Trigonal Ta3Zr2CrN6 from first principles

Ta3Zr2CrN6 was derived from Ta3Mo2CrN6 (P3m1; itself made from MoN by substitution) by replacing Mo by Zr.

The geometry is from PBEsol (VASP, 520 eV cutoff) under symmetry constraints. Single-point runs followed with LAK (VASP). Values from the machine-learned potential PET-OMat-S follow a separate relaxation.

Computing times, on virtual CPUs of a shared server
Method | k-points | One run
PBEsol (VASP) | 12×12×2 | 2.4 min on 16 CPUs
LAK (VASP) | 12×12×2 | 34 min on 6 CPUs
PET-OMat-S | n/a | under 1 s on 1 CPU
One run is the wall time to compute the 12-atom cell from scratch, at fixed geometry with those k-points, plus any analysis of its bands, orbitals and charges, which differs between methods.

The density of states is a broadened average over interpolated bands, and can be 20% or more from the value at the Fermi level itself. The spins were started parallel, and another order may lie lower.

The crystal is trigonal (P3m1). Its primitive cell in POSCAR format:
Ta3Zr2CrN6
1.0
-1.4816 2.5663 0
-1.4816 -2.5663 0
0 0 17.0521
N Cr Zr Ta
6 1 2 3
Direct
0.6667 0.3333 0.093
0.3333 0.6667 0.2597
0.6667 0.3333 0.4239
0.3333 0.6667 0.5641
0.6667 0.3333 0.7472
0.3333 0.6667 0.9089
0 0 0.4999
0 0 0.0009
0 0 0.656
0 0 0.1735
0 0 0.3445
0 0 0.8283

At 0 K, PET-OMat-S finds no imaginary vibration in a supercell of 48 atoms.

Property | PBEsol | PET-OMat-S | LAK
Formation energy (eV/atom) | −1.145 | −1.003 | n/a
Spin moment per atom (μB) | 0.20 | n/a | 0.22
Volume per atom (Å³) | 10.81 | 11.16 | n/a
Bulk modulus (GPa) | n/a | 256 | n/a
Density of states within 0.4 eV of E_F (states/eV per atom) | 0.44 | n/a | 0.32

It has no band gap in PBEsol, and the states at the Fermi level are mainly Ta d, Cr d and Zr d.